Relaxed structures: LiMgAs

A uniaxial stress strained LiMgAs along [001]. Positive strain is tensile. The atoms and the rest of the lattice relaxed, so that the only stress is the imposed one.

LiMgAs (F-43m), relaxed in PBE (VASP):
{"group": "F-43m", "cell": {"a": 6.204}, "sites": [["As", "4d", 0.25, 0.25, 0.75], ["Li", "4a", 0, 0, 0], ["Mg", "4b", 0, 0, 0.5]]}

LiMgAs (F-43m), relaxed in PBE+D2 (Quantum ESPRESSO):
{"group": "F-43m", "cell": {"a": 6.128}, "sites": [["As", "4d", 0.25, 0.25, 0.75], ["Li", "4a", 0, 0, 0], ["Mg", "4b", 0, 0, 0.5]]}

LiMgAs (F-43m), -0.75% uniaxial strain along [001], relaxed in PBE (VASP):
{"group": "I-4m2", "cell": {"a": 4.393, "c": 6.157}, "sites": [["As", "2d", 0, 0.5, 0.75], ["Li", "2a", 0, 0, 0], ["Mg", "2b", 0, 0, 0.5]]}

LiMgAs (F-43m), -0.75% uniaxial strain along [001], relaxed in PBE+D2 (Quantum ESPRESSO):
{"group": "I-4m2", "cell": {"a": 4.341, "c": 6.082}, "sites": [["As", "2c", 0, 0.5, 0.25], ["Li", "2a", 0, 0, 0], ["Mg", "2b", 0, 0, 0.5]]}

LiMgAs (F-43m), -0.75% uniaxial strain along [001], relaxed in MS2 (GPAW):
{"group": "I-4m2", "cell": {"a": 4.361, "c": 6.112}, "sites": [["As", "2d", 0, 0.5, 0.75], ["Li", "2a", 0, 0, 0], ["Mg", "2b", 0, 0, 0.5]]}

LiMgAs (F-43m), +0.75% uniaxial strain along [001], relaxed in PBE (VASP):
{"group": "I-4m2", "cell": {"a": 4.38, "c": 6.25}, "sites": [["As", "2d", 0, 0.5, 0.75], ["Li", "2a", 0, 0, 0], ["Mg", "2b", 0, 0, 0.5]]}

LiMgAs (F-43m), +0.75% uniaxial strain along [001], relaxed in PBE+D2 (Quantum ESPRESSO):
{"group": "I-4m2", "cell": {"a": 4.325, "c": 6.174}, "sites": [["As", "2d", 0, 0.5, 0.75], ["Li", "2a", 0, 0, 0], ["Mg", "2b", 0, 0, 0.5]]}

LiMgAs (F-43m), +0.75% uniaxial strain along [001], relaxed in MS2 (GPAW):
{"group": "I-4m2", "cell": {"a": 4.347, "c": 6.204}, "sites": [["As", "2d", 0, 0.5, 0.75], ["Li", "2a", 0, 0, 0], ["Mg", "2b", 0, 0, 0.5]]}

LiMgAs (F-43m), +1.5% uniaxial strain along [001], relaxed in PBE (VASP):
{"group": "I-4m2", "cell": {"a": 4.374, "c": 6.297}, "sites": [["As", "2d", 0, 0.5, 0.75], ["Li", "2a", 0, 0, 0], ["Mg", "2b", 0, 0, 0.5]]}

LiMgAs (F-43m), +1.5% uniaxial strain along [001], relaxed in PBE+D2 (Quantum ESPRESSO):
{"group": "I-4m2", "cell": {"a": 4.317, "c": 6.22}, "sites": [["As", "2d", 0, 0.5, 0.75], ["Li", "2a", 0, 0, 0], ["Mg", "2b", 0, 0, 0.5]]}

LiMgAs (F-43m), +1.5% uniaxial strain along [001], relaxed in MS2 (GPAW):
{"group": "I-4m2", "cell": {"a": 4.341, "c": 6.25}, "sites": [["As", "2d", 0, 0.5, 0.75], ["Li", "2a", 0, 0, 0], ["Mg", "2b", 0, 0, 0.5]]}

LiMgAs (F-43m), +1.5% uniaxial strain along [001], other dimensions held, relaxed in PBE (VASP):
{"group": "I-4m2", "cell": {"a": 4.387, "c": 6.297}, "sites": [["As", "2d", 0, 0.5, 0.75], ["Li", "2a", 0, 0, 0], ["Mg", "2b", 0, 0, 0.5]]}

LiMgAs (F-43m), +1.5% uniaxial strain along [001], other dimensions held, relaxed in PBE+D2 (Quantum ESPRESSO):
{"group": "I-4m2", "cell": {"a": 4.333, "c": 6.22}, "sites": [["As", "2d", 0, 0.5, 0.75], ["Li", "2a", 0, 0, 0], ["Mg", "2b", 0, 0, 0.5]]}

LiMgAs (F-43m), +1.5% uniaxial strain along [001], other dimensions held, relaxed in MS2 (GPAW):
{"group": "I-4m2", "cell": {"a": 4.354, "c": 6.25}, "sites": [["As", "2d", 0, 0.5, 0.75], ["Li", "2a", 0, 0, 0], ["Mg", "2b", 0, 0, 0.5]]}
